SnZrGe2O7 (C2)

The starting structure is a calculated one from the Open Quantum Materials Database.

How was it computed?
HSE06: hybrid DFT (our DFT code), gave the structure
r2SCAN: meta-GGA DFT (our DFT code), relaxed for itself
MACE-MPA-0: machine-learned potential, relaxed for itself

Computing times, on virtual CPUs of a shared AMD EPYC server
Method | k-points | One run
HSE06 (our DFT code) | 5×5×6 | 67 s on 4 CPUs
r2SCAN (our DFT code) | 5×5×6 | 75 s on 1 CPU
LAK (VASP) | 5×5×6 | not given
mTASK (VASP) | 5×5×6 | not given
B3LYP (VASP) | 3×3×3 | not given
HSE06+BSE (VASP) | 5×5×6 | not given
MACE-MPA-0 | n/a | under 1 s on 1 CPU
One run is the wall time to compute the 11-atom cell from scratch, at fixed geometry with those k-points, plus any analysis of its bands, orbitals and charges, which differs between methods. The time of a method with +BSE in its name includes its semilocal bands and screening, but not the run whose gap it borrows.

Where are the atoms?
The crystal is monoclinic (C2). Its primitive cell in POSCAR format:
SnZrGe2O7
1.0
3.6017 -4.404 -0.0038
3.6017 4.404 -0.0038
-0.8959 0 4.7791
O Ge Zr Sn
7 2 1 1
Direct
0.3835 0.6165 0.5
0.9282 0.3221 0.2526
0.6779 0.0718 0.7474
0.3345 0.0323 0.2275
0.9677 0.6655 0.7725
0.1653 0.2398 0.7627
0.7602 0.8347 0.2373
0.5341 0.9003 0.4279
0.0997 0.4659 0.5721
0.9989 0.0011 0
0.604 0.396 0

Zr has 6 O at 2.05 to 2.21 Å; Ge has 4 O at 1.74 to 1.77 Å.

What is known of its stability?
At 0 K, HSE06 finds it unstable, with imaginary vibration at the zone centre (down to 37i cm⁻¹).

What does the calculation predict?
Property | Method and value
Band gap (eV) | HSE06 gives 4.09, r2SCAN gives 3.34
Formation energy (eV/atom) | HSE06 gives −2.081, r2SCAN gives −2.194, MACE-MPA-0 gives −2.185
Volume per atom (Å³) | HSE06 gives 13.78, r2SCAN gives 13.68, MACE-MPA-0 gives 14.23
Harmonic-mean hole mass (m_e) | r2SCAN gives 1.98
Highest TO phonon at Γ (cm⁻¹) | HSE06 gives 901, r2SCAN gives 889, MACE-MPA-0 gives 801

Excitons were added by the Bethe-Salpeter equation (HSE06+BSE, in VASP), on PBEsol bands moved rigidly to the gap of HSE06. In tests, such excitons' binding energies lay up to 35% above those of published calculations. The ions are held still. In a polar crystal their screening weakens the real binding, at times severalfold if it is well under 1 eV. The equation's k-mesh and limited bands can put its refractive index 5% off, or 10% near the absorption edge. HSE06's gap is often 1 to 3 eV too narrow in a wide-gap crystal, and about 1 eV in a thin film, which puts the excitons too low by as much, and an index up to 15% too high. In HSE06+BSE, the lowest direct exciton's binding energy is 0.51 eV, the lowest bright exciton's energy is 3.64 eV and the mean refractive index at 589 nm is 2.26. The binding energy counts from the smallest direct gap, and that exciton is bright.